Monoclinic Cr4Se5S3 from first principles

Cr4Se5S3 was derived from CrS2 (P63/mmc) by replacing 62.5% of the S by Se in an ordered pattern.

Method
rVV10: plane-wave DFT (our DFT code), gave the structure
HSE06: hybrid DFT (our DFT code), at the rVV10 geometry
rVV10+U: plane-wave DFT (VASP; U = 3 eV on Cr d), at the rVV10 geometry

Computing times, on virtual CPUs of a shared AMD EPYC server
Method | k-points | One run
rVV10 (our DFT code) | 7×7×7 | 2.2 min on 2 CPUs
rVV10+U (VASP) | 7×7×7 | not given
r2SCAN+rVV10 (our DFT code) | 7×7×7 | 1.9 min on 2 CPUs
TASK (VASP) | 7×7×7 | not given
HSEsol (our DFT code) | 4×4×4 | 2.2 min on 2 CPUs
HSE06 (our DFT code) | 4×4×4 | 2.1 min on 2 CPUs
HSE06 (VASP) | 4×4×4 | not given
One run is the wall time to compute the 12-atom cell from scratch, at fixed geometry with those k-points, plus any analysis of its bands, orbitals and charges, which differs between methods.

The properties listed below are for a state with no moment on Cr. The formation energy's elemental references include the S8 molecule. The geometry comes from the rVV10 functional, which tends to make lattice constants too large, by up to about 3%. A review of the runs doubts the band gap from r2SCAN+rVV10 (our DFT code), TASK (VASP), HSEsol (our DFT code), HSE06 (our DFT code), HSE06 (VASP) and rVV10+U (VASP), as a missing or small moment may come from starting with too little spin, or none.

Structure
data_Cr4Se5S3
_symmetry_space_group_name_H-M 'Cm'
_symmetry_Int_Tables_number 8
_cell_length_a 25.965
_cell_length_b 3.189
_cell_length_c 5.513
_cell_angle_alpha 90
_cell_angle_beta 100.73
_cell_angle_gamma 90
loop_
_atom_site_label
_atom_site_fract_x
_atom_site_fract_y
_atom_site_fract_z
Se1 0.0634 0 0.3932
Se2 0.5653 0 0.8931
S1 0.9291 0 0.601
Se3 0.4379 0 0.1091
Se4 0.8094 0 0.4969
S2 0.3186 0 0.0037
S3 0.1833 0 0.498
Se5 0.6905 0 0.0028
Cr1 0.1276 0 0.1197
Cr2 0.6275 0 0.6105
Cr3 0.3736 0 0.3862
Cr4 0.8739 0 0.8858

Properties
Band gap (eV): rVV10 gives 0.32, HSE06 gives 0.74, rVV10+U gives 0.30
Formation energy (eV/atom): rVV10 gives −0.526
Volume per atom (Å³): rVV10 gives 18.69
Bulk modulus (GPa): rVV10 gives 48

In rVV10 the gap is indirect; the valence edge is mainly Cr d; the conduction edge is mainly Cr d.

Stability
At 0 K, rVV10 finds no imaginary vibration at the zone centre.